Orthorhombic Na4Au2CTe from first principles

This crystal was built from Na4Au2CSe (Amm2; itself made from Na2AgSb by substitution) by replacing Se by Te.

Method
The geometry is from PBEsol (Quantum ESPRESSO, 40 Ry cutoff) under symmetry constraints. Values from the machine-learned potential PET-OMAD-S and PBE+D3(BJ) (VASP) follow a separate relaxation.

Computing times, on virtual CPUs of a shared server
Method | k-points | One run
PBEsol (Quantum ESPRESSO) | 6×7×7 | 1.9 min on 8 CPUs
PBE+D3(BJ) (VASP) | 6×7×7 | not given
revTPSS (VASP) | 6×7×7 | not given
PET-OMAD-S | n/a | under 1 s on 1 CPU
One run is the wall time to compute the 8-atom cell from scratch, at fixed geometry with those k-points, plus any analysis of its bands, orbitals and charges, which differs between methods.

The cell's proportions changed by 36% as it relaxed. A machine-learned potential finds that this structure, once disturbed, distorts and gains at least 11 meV per atom. Spin-orbit coupling is left out of the properties listed below, though the crystal holds Te. The formation energy's elemental references include diamond-cubic C.

Structure
The crystal is orthorhombic (Amm2). Its primitive cell in POSCAR format:
Na4Au2CTe
1.0
-6.9745 0 0
0 4.507 -2.9986
0 -4.507 -2.9986
C Na Te Au
1 4 1 2
Direct
0 0.7826 0.7826
0 0.9414 0.2986
0.5 0.9794 0.6373
0 0.2986 0.9414
0.5 0.6373 0.9794
0.5 0.2549 0.2549
0.2061 0.5529 0.5529
0.7939 0.5529 0.5529

Stability
At 0 K, PET-OMAD-S finds almost no stiffness against one strain.

Properties
Property | PBEsol | PET-OMAD-S | PBE+D3(BJ)
Band gap (eV) | 0.03 | n/a | 0.05
Formation energy (eV/atom) | −0.012 | −0.029 | −0.047
Volume per atom (Å³) | 23.56 | 23.49 | 22.87

The PBEsol gap is so narrow that the bands may be crossed or inverted.